Relaxed structures: ZrTiO4

In ZrTiO4, a fraction x of the Ti atoms was replaced by Hf. Every composition used one cell of 12 atoms with 2 of these sites, and the atoms and the lattice relaxed.

Zr2HfTiO8 (Immm), relaxed in LDA (VASP):
{"group": "Immm", "cell": {"a": 6.285, "b": 6.702, "c": 6.719}, "sites": [["Hf", "2d", 0, 0.5, 0], ["O", "4g", 0, 0.1979, 0], ["O", "4h", 0, 0.2962, 0.5], ["O", "8m", 0.2379, 0, 0.3108], ["Ti", "2c", 0, 0, 0.5], ["Zr", "4e", 0.2497, 0.5, 0.5]]}
